Relaxed structures: Cs2WCl6

In Cs2WCl6, one W atom in 4 was replaced by Sc or Fe. All runs used one cell of 36 atoms, in which the atoms and the lattice relaxed.

Sc substituting for W in Cs2WCl6 (Fm-3m), 1 in 4, relaxed in PBEsol (VASP):
{"group": "Pm-3m", "cell": {"a": 10.21}, "sites": [["Cl", "6e", 0, 0, 0.2431], ["Cl", "6f", 0.2307, 0.5, 0.5], ["Cl", "12h", 0, 0.2698, 0.5], ["Cs", "8g", 0.2425, 0.2425, 0.2425], ["Sc", "1a", 0, 0, 0], ["W", "3c", 0, 0.5, 0.5]]}

Fe substituting for W in Cs2WCl6 (Fm-3m), 1 in 4, spin-polarized, relaxed in PBEsol (VASP):
{"group": "Pm-3m", "cell": {"a": 10.163}, "sites": [["Cl", "6e", 0, 0, 0.2228], ["Cl", "6f", 0.2308, 0.5, 0.5], ["Cl", "12h", 0, 0.2677, 0.5], ["Cs", "8g", 0.2401, 0.2401, 0.2401], ["Fe", "1a", 0, 0, 0], ["W", "3c", 0, 0.5, 0.5]]}
